Monoclinic W2MoReSe8 from first principles

This crystal was modelled from W2MoReTe8 (Pm; itself made from MoTe2 by substitution) by replacing Te by Se.

How was it computed?
The geometry is from PBE+D3(BJ) (VASP, 450 eV cutoff) under symmetry constraints.

Computing times, on virtual CPUs of a shared server
Method | k-points | One run
PBE+D3(BJ) (VASP) | 5×9×2 | 5 min on 2 CPUs
r2SCAN+rVV10 (VASP) | 5×9×2 | 4.4 min on 6 CPUs
One run is the wall time to compute the 12-atom cell from scratch, at fixed geometry with those k-points, plus any analysis of its bands, orbitals and charges, which differs between methods.

A machine-learned potential finds that this structure, once disturbed, distorts and gains at least 14 meV per atom. The density of states is a broadened average over interpolated bands, and can be 20% or more from the value at the Fermi level itself.

Where are the atoms?
Monoclinic, Pm (No. 6), with a = 5.913 Å, b = 3.250 Å, c = 12.708 Å, β = 95.7°
Mo 1a (0.692, 0, 0.4954)
Se 1b (0.544, 1/2, 0.3538), 1a (0.453, 0, 0.6461), 1a (0.600, 0, 0.1112), 1b (0.400, 1/2, 0.8887), 1b (0.112, 1/2, 0.1497), 1a (0.887, 0, 0.8500), 1a (0.051, 0, 0.3896), 1b (0.956, 1/2, 0.6112)
W 1a (0.192, 0, 0.0068), 1b (0.807, 1/2, 0.9930)
Re 1b (0.305, 1/2, 0.5045)

What does the calculation predict?
Property | PBE+D3(BJ)
Formation energy (eV/atom) | −0.443
Volume per atom (Å³) | 20.25
Density of states within 0.4 eV of E_F (states/eV per atom) | 0.30

It has no band gap in PBE+D3(BJ), and the states at the Fermi level are mainly Se p, W d and Re d.